Magnetic moments of Pb3Co2Si4O14 (C2)

The starting structure is that of Pb3Ga2Ge4O14 (P321), with Ga replaced by Co, and Ge replaced by Si.

VASP relaxed the atoms and the lattice in PBE+U, with PBE PAW potentials (O, Si, Co, Pb_d), a 520 eV cutoff, Gaussian smearing of 0.05 eV, U = 3.32 eV on Co d and 3×3×5 k-points along the computed cell's own vectors. r2SCAN was run once at that geometry, with no U, from the same starting spins. The spins are collinear and spin–orbit coupling is left out, so no moment has an orbital part. An atom's moment is the part within a sphere round it, so the atoms' moments needn't add up to the cell's. In a test, such moments on V to Ni lay typically 0.2 to 0.4 μB from measured ordered moments. In a test, a search of spin orders like the one below ended with antiparallel spins for three in four known antiferromagnets, and with parallel ones for seven in eight ferromagnets.

Computing times, on virtual CPUs of a shared server
Method | k-points | Work | Runs | Total CPU time
PBE+U (VASP) | 3×3×5 | 1 cell of 23 atoms, relaxed | 42 | 34 h
r2SCAN (VASP) | 3×3×5 | 1 cell of 23 atoms, fixed geometry | 1 | 1.7 h
A total includes any relaxation, mostly from another method's geometry, and further runs for band edges, spin states, other properties or references, whose cells and meshes can differ.

The PBE+U formation energy is against the pure elements, each relaxed by the same method but with no U on Co. It includes the fitted corrections of Wang et al. (2021) that the Materials Project uses: −0.687 eV for each O and −1.638 eV for each Co. In a test on known compounds, such values lay typically 0.05 eV per atom from measured enthalpies, and over 0.18 in one case of ten. It doesn't show whether the crystal is stable against other compounds.

The crystal is monoclinic, C2 (No. 5), with a = 14.682 Å, b = 8.698 Å, c = 4.664 Å, β = 90.5°. These and the sites are of the conventional cell, and the computed one has 23 atoms.

Element | Site | Position | Spin moment in PBE+U (μB) | Spin moment in r2SCAN (μB)
O | 4c | 0.3422, 0.0124, 0.1299 | 0.42 | 0.47
O | 4c | 0.2235, 0.0794, 0.6317 | 0.11 | 0.12
O | 4c | 0.1296, 0.2996, 0.3529 | 0.13 | 0.14
O | 4c | 0.0985, 0.0023, 0.2360 | 0.01 | 0.01
O | 4c | 0.4514, 0.3532, 0.2284 | 0.01 | 0.01
O | 4c | 0.0819, 0.6521, 0.3592 | 0.10 | 0.11
O | 4c | 0.0515, 0.1441, 0.7719 | 0.01 | 0.01
Si | 4c | 0.1232, 0.1251, 0.4980 | 0.01 | 0.01
Si | 2a | 0, 0.9999, 0 | 0.00 | 0.00
Si | 2b | 0, 0.7577, 1/2 | 0.01 | 0.01
Co | 4c | 0.1650, 0.4903, 0.5028 | 2.98 | 2.93
Pb | 4c | 0.1918, 0.7704, 0.0248 | 0.01 | 0.00
Pb | 2a | 0, 0.3899, 0 | 0.01 | 0.01

Property | Method and value
Net spin moment of the 23-atom cell | PBE+U gives 8.00 μB, r2SCAN gives 8.00 μB
Formation energy | PBE+U gives −2.318 eV/atom
Volume | PBE+U gives 12.95 Å³ per atom

In PBE+U the state given has parallel spins, and a gap at the computed k-points. Its spins started with sizes of 4 μB on Co. The crystal was first relaxed from a start with parallel spins, and one other pattern of signs was then tried at that geometry. The first state was taken further. The other had antiparallel spins that cancel, and lay 61 meV per atom of Co above it. An order that wasn't tried may lie lower. While the symmetry was kept, the lowest of these states had partly filled d levels and no gap. So it was relaxed again with no symmetry, which lets the d orbitals fill otherwise. That lowered it by 31 meV per atom, and gave the structure and values here. The orders weren't compared again. Any distortions of under 0.02 Å were then averaged out. The crystal started in the space group P321 and ended in C2. That change may belong to this one state at 0 K, and need not be seen in a sample.